Relaxed structures: SnSSe

One point defect at a time was put into SnSSe: Se vacancy; Sn-on-Se antisite; Se interstitial. The perfect cell has 24 atoms. Its lattice was held, and the atoms relaxed.

SnSSe (P63mc), relaxed in r2SCAN+D3(BJ) (our DFT code):
{"group": "P6_3mc", "cell": {"a": 3.743, "c": 12.149}, "sites": [["S", "2b", "1/3", "2/3", 0.3811], ["Se", "2a", 0, 0, 0.1308], ["Sn", "2b", "1/3", "2/3", 0]]}

SnSSe (P63mc), relaxed in rVV10 (our DFT code):
{"group": "P6_3mc", "cell": {"a": 3.836, "c": 11.882}, "sites": [["S", "2b", "1/3", "2/3", 0.3755], ["Se", "2a", 0, 0, 0.1367], ["Sn", "2b", "1/3", "2/3", 0.9997]]}

SnSSe (P63mc), relaxed in LDA (VASP):
{"group": "P6_3mc", "cell": {"a": 3.723, "c": 11.547}, "sites": [["S", "2b", "1/3", "2/3", 0.3738], ["Se", "2a", 0, 0, 0.1383], ["Sn", "2b", "1/3", "2/3", 0.9998]]}

A neutral Se vacancy in SnSSe (P63mc), 24-atom cell, relaxed in r2SCAN+D3(BJ) (our DFT code):
23
Lattice="3.7432 -6.4834 0 3.7432 6.4835 0 0 0 12.1485" pbc="T T T"
Sn 3.766 -5.422 0.027
Sn 1.886 -2.177 0.021
Sn 5.637 -2.18 0.045
Sn 3.759 1.068 0.021
S 3.761 -1.096 1.487
S 1.898 2.125 1.475
S 5.629 2.147 1.469
S 3.783 5.39 1.475
Se 3.907 -3.512 4.436
Se 5.926 -0.015 4.436
Se 3.739 3.239 4.492
Sn 3.521 -0.958 5.502
Sn 5.613 2.157 6.043
Sn 1.872 2.343 6.299
Sn 3.581 5.303 6.299
S 1.801 -2.158 7.46
S 5.314 -1.993 7.499
S 3.7 1.132 7.46
S 3.765 -5.421 7.556
Se 3.761 -3.255 10.594
Se 1.895 -0.019 10.578
Se 5.63 -0.017 10.594
Se 3.745 3.235 10.582

A neutral Se vacancy in SnSSe (P63mc), 24-atom cell, relaxed in rVV10 (our DFT code):
23
Lattice="3.8359 -6.644 0 3.8359 6.644 0 0 0 11.8818" pbc="T T T"
Sn 3.861 -5.557 0.028
Sn 1.928 -2.23 0.027
Sn 3.849 1.098 0.027
Sn 5.777 -2.234 0.066
S 3.852 -1.123 1.536
S 1.948 2.162 1.517
S 5.766 2.202 1.504
S 3.892 5.528 1.517
Se 4.003 -3.633 4.253
Se 6.101 0.002 4.253
Se 3.823 3.324 4.322
Sn 3.646 -1.003 5.303
Sn 5.736 2.219 5.914
Sn 1.91 2.399 6.177
Sn 3.668 5.443 6.177
S 1.849 -2.191 7.338
S 3.776 1.146 7.338
S 5.446 -2.043 7.381
S 3.85 -5.55 7.466
Se 3.852 -3.33 10.302
Se 1.945 -0.021 10.276
Se 5.764 -0.018 10.302
Se 3.823 3.324 10.286

A neutral Se vacancy in SnSSe (P63mc), 24-atom cell, relaxed in LDA (VASP):
23
Lattice="3.7229 -6.4482 0 3.7229 6.4483 0 0 0 11.5471" pbc="T T T"
Sn 3.744 -5.391 0.028
Sn 1.869 -2.163 0.019
Sn 3.733 1.066 0.019
Sn 5.604 -2.166 0.062
S 3.737 -1.088 1.503
S 1.887 2.103 1.492
S 5.59 2.141 1.48
S 3.771 5.367 1.492
Se 3.87 -3.488 4.11
Se 5.881 -0.004 4.11
Se 3.716 3.223 4.179
Sn 3.528 -0.967 5.257
Sn 5.59 2.141 5.747
Sn 1.865 2.313 5.963
Sn 3.579 5.28 5.963
S 1.807 -2.149 7.173
S 5.278 -1.978 7.171
S 3.69 1.113 7.173
S 3.755 -5.398 7.257
Se 3.738 -3.234 9.989
Se 1.881 -0.017 9.966
Se 5.596 -0.017 9.989
Se 3.705 3.229 9.974

A neutral Se interstitial in SnSSe (P63mc), 24-atom cell, relaxed in r2SCAN+D3(BJ) (our DFT code):
{"group": "P3m1", "cell": {"a": 7.486, "c": 12.149}, "sites": [["S", "1a", 0, 0, 0.1082], ["S", "1b", "1/3", "2/3", 0.6197], ["S", "3d", 0.3421, 0.171, 0.6316], ["S", "3d", 0.5017, 0.0035, 0.1086], ["Se", "1b", "1/3", "2/3", 0.2794], ["Se", "1c", "2/3", "1/3", 0.3703], ["Se", "1c", "2/3", "1/3", 0.859], ["Se", "3d", 0.1591, 0.3182, 0.3699], ["Se", "3d", 0.1666, 0.3331, 0.8581], ["Sn", "1a", 0, 0, 0.5319], ["Sn", "1b", "1/3", "2/3", 0.9872], ["Sn", "3d", 0.3317, 0.1659, 0.9886], ["Sn", "3d", 0.5035, 0.0071, 0.5075]]}

A neutral Se interstitial in SnSSe (P63mc), 24-atom cell, relaxed in rVV10 (our DFT code):
{"group": "P3m1", "cell": {"a": 7.672, "c": 11.882}, "sites": [["S", "1a", 0, 0, 0.1148], ["S", "1b", "1/3", "2/3", 0.6251], ["S", "3d", 0.3417, 0.1708, 0.6388], ["S", "3d", 0.5011, 0.0021, 0.1136], ["Se", "1b", "1/3", "2/3", 0.2737], ["Se", "1c", "2/3", "1/3", 0.3632], ["Se", "1c", "2/3", "1/3", 0.8554], ["Se", "3d", 0.1591, 0.3183, 0.3637], ["Se", "3d", 0.1649, 0.3298, 0.8512], ["Sn", "1a", 0, 0, 0.5364], ["Sn", "1b", "1/3", "2/3", 0.9811], ["Sn", "3d", 0.3303, 0.1652, 0.9901], ["Sn", "3d", 0.5042, 0.0084, 0.509]]}

A neutral Se interstitial in SnSSe (P63mc), 24-atom cell, relaxed in LDA (VASP):
{"group": "P3m1", "cell": {"a": 7.446, "c": 11.547}, "sites": [["S", "1a", 0, 0, 0.1158], ["S", "1b", "1/3", "2/3", 0.6264], ["S", "3d", 0.344, 0.172, 0.6406], ["S", "3d", 0.5004, 0.0007, 0.1158], ["Se", "1b", "1/3", "2/3", 0.2713], ["Se", "1c", "2/3", "1/3", 0.362], ["Se", "1c", "2/3", "1/3", 0.8527], ["Se", "3d", 0.1573, 0.3145, 0.3654], ["Se", "3d", 0.1649, 0.3299, 0.8487], ["Sn", "1a", 0, 0, 0.5365], ["Sn", "1b", "1/3", "2/3", 0.9815], ["Sn", "3d", 0.3301, 0.1651, 0.9892], ["Sn", "3d", 0.5037, 0.0075, 0.5078]]}
